Relaxed structures: Ag4InSn2Sb

In Ag4InSn2Sb, every Ag atom was replaced by Co or Ni. Each began in the structure of Ag4InSn2Sb, and the atoms and the lattice relaxed within its symmetry.

Ag4InSn2Sb (I4/mmm), unstable to distortion according to a learned potential, relaxed in PBEsol (VASP):
{"group": "I4/mmm", "cell": {"a": 5.677, "c": 11.331}, "sites": [["Ag", "4c", 0, 0.5, 0], ["Ag", "4e", 0, 0, 0.2462], ["In", "2a", 0, 0, 0], ["Sb", "2b", 0, 0, 0.5], ["Sn", "4d", 0, 0.5, 0.25]]}

Ag4InSn2Sb (I4/mmm), unstable to distortion according to a learned potential, relaxed in LDA (our DFT code):
{"group": "I4/mmm", "cell": {"a": 5.609, "c": 11.193}, "sites": [["Ag", "4c", 0, 0.5, 0], ["Ag", "4e", 0, 0, 0.2454], ["In", "2a", 0, 0, 0], ["Sb", "2b", 0, 0, 0.5], ["Sn", "4d", 0, 0.5, 0.25]]}

Ag4InSn2Sb (I4/mmm), unstable to distortion according to a learned potential, relaxed in GAM (VASP):
{"group": "I4/mmm", "cell": {"a": 6.023, "c": 12.13}, "sites": [["Ag", "4c", 0, 0.5, 0], ["Ag", "4e", 0, 0, 0.2517], ["In", "2a", 0, 0, 0], ["Sb", "2b", 0, 0, 0.5], ["Sn", "4d", 0, 0.5, 0.25]]}

Co4InSn2Sb (I4/mmm), unstable to distortion according to a learned potential, relaxed in LDA (our DFT code):
{"group": "I4/mmm", "cell": {"a": 5.043, "c": 10.126}, "sites": [["Co", "4c", 0, 0.5, 0], ["Co", "4e", 0, 0, 0.2586], ["In", "2a", 0, 0, 0], ["Sb", "2b", 0, 0, 0.5], ["Sn", "4d", 0, 0.5, 0.25]]}

Co4InSn2Sb (I4/mmm), unstable to distortion according to a learned potential, relaxed in GAM (VASP):
{"group": "I4/mmm", "cell": {"a": 5.18, "c": 10.359}, "sites": [["Co", "4c", 0, 0.5, 0], ["Co", "4e", 0, 0, 0.2626], ["In", "2a", 0, 0, 0], ["Sb", "2b", 0, 0, 0.5], ["Sn", "4d", 0, 0.5, 0.25]]}

Co4InSn2Sb (I4/mmm), unstable to distortion according to a learned potential, relaxed in r2SCAN (our DFT code):
{"group": "I4/mmm", "cell": {"a": 5.133, "c": 10.336}, "sites": [["Co", "4c", 0, 0.5, 0], ["Co", "4e", 0, 0, 0.2611], ["In", "2a", 0, 0, 0], ["Sb", "2b", 0, 0, 0.5], ["Sn", "4d", 0, 0.5, 0.25]]}

Co4InSn2Sb (I4/mmm), unstable to distortion according to a learned potential, relaxed in HSE06 (our DFT code):
{"group": "I4/mmm", "cell": {"a": 5.109, "c": 10.275}, "sites": [["Co", "4c", 0, 0.5, 0], ["Co", "4e", 0, 0, 0.2619], ["In", "2a", 0, 0, 0], ["Sb", "2b", 0, 0, 0.5], ["Sn", "4d", 0, 0.5, 0.25]]}

Ni4InSn2Sb (I4/mmm), unstable to distortion according to a learned potential, relaxed in LDA (our DFT code):
{"group": "I4/mmm", "cell": {"a": 5.116, "c": 10.261}, "sites": [["In", "2a", 0, 0, 0], ["Ni", "4c", 0, 0.5, 0], ["Ni", "4e", 0, 0, 0.2518], ["Sb", "2b", 0, 0, 0.5], ["Sn", "4d", 0, 0.5, 0.25]]}

Ni4InSn2Sb (I4/mmm), unstable to distortion according to a learned potential, relaxed in GAM (VASP):
{"group": "I4/mmm", "cell": {"a": 5.295, "c": 10.564}, "sites": [["In", "2a", 0, 0, 0], ["Ni", "4c", 0, 0.5, 0], ["Ni", "4e", 0, 0, 0.2567], ["Sb", "2b", 0, 0, 0.5], ["Sn", "4d", 0, 0.5, 0.25]]}

Ni4InSn2Sb (I4/mmm), unstable to distortion according to a learned potential, relaxed in HSE06 (our DFT code):
{"group": "I4/mmm", "cell": {"a": 5.152, "c": 10.623}, "sites": [["In", "2a", 0, 0, 0], ["Ni", "4c", 0, 0.5, 0], ["Ni", "4e", 0, 0, 0.2521], ["Sb", "2b", 0, 0, 0.5], ["Sn", "4d", 0, 0.5, 0.25]]}

Co4InSn2Sb (I4/mmm), held on the lattice of Ag4InSn2Sb, spin-polarized, relaxed in PBEsol (VASP):
{"group": "I4/mmm", "cell": {"a": 5.677, "c": 11.33}, "sites": [["Co", "4c", 0, 0.5, 0], ["Co", "4e", 0, 0, 0.2809], ["In", "2a", 0, 0, 0], ["Sb", "2b", 0, 0, 0.5], ["Sn", "4d", 0, 0.5, 0.25]]}

Co4InSn2Sb (I4/mmm), held on the lattice of Ag4InSn2Sb, spin-polarized, relaxed in LDA (our DFT code) (doubtful):
{"group": "I4/mmm", "cell": {"a": 5.609, "c": 11.193}, "sites": [["Co", "4c", 0, 0.5, 0], ["Co", "4e", 0, 0, 0.2807], ["In", "2a", 0, 0, 0], ["Sb", "2b", 0, 0, 0.5], ["Sn", "4d", 0, 0.5, 0.25]]}

Co4InSn2Sb (I4/mmm), held on the lattice of Ag4InSn2Sb, spin-polarized, relaxed in GAM (VASP) (doubtful):
{"group": "I4/mmm", "cell": {"a": 6.025, "c": 12.138}, "sites": [["Co", "4c", 0, 0.5, 0], ["Co", "4e", 0, 0, 0.2943], ["In", "2a", 0, 0, 0], ["Sb", "2b", 0, 0, 0.5], ["Sn", "4d", 0, 0.5, 0.25]]}

Co4InSn2Sb (I4/mmm), held on the lattice of Ag4InSn2Sb, spin-polarized, relaxed in r2SCAN (our DFT code) (doubtful):
{"group": "I4/mmm", "cell": {"a": 5.742, "c": 11.464}, "sites": [["Co", "4c", 0, 0.5, 0], ["Co", "4e", 0, 0, 0.28], ["In", "2a", 0, 0, 0], ["Sb", "2b", 0, 0, 0.5], ["Sn", "4d", 0, 0.5, 0.25]]}

Co4InSn2Sb (I4/mmm), held on the lattice of Ag4InSn2Sb, spin-polarized, relaxed in HSE06 (our DFT code) (doubtful):
{"group": "I4/mmm", "cell": {"a": 5.752, "c": 11.579}, "sites": [["Co", "4c", 0, 0.5, 0], ["Co", "4e", 0, 0, 0.2736], ["In", "2a", 0, 0, 0], ["Sb", "2b", 0, 0, 0.5], ["Sn", "4d", 0, 0.5, 0.25]]}
